Relaxed structures: PbZrO2Se

Hydrostatic pressure was applied to PbZrO2Se. The atoms and the lattice relaxed at each pressure.

PbZrO2Se (P4/mmm), at 10 GPa, relaxed in PBEsol (Quantum ESPRESSO):
{"group": "P4/mmm", "cell": {"a": 4.063, "c": 5.195}, "sites": [["O", "2e", 0, 0.5, 0.5], ["Pb", "1a", 0, 0, 0], ["Se", "1c", 0.5, 0.5, 0], ["Zr", "1d", 0.5, 0.5, 0.5]]}
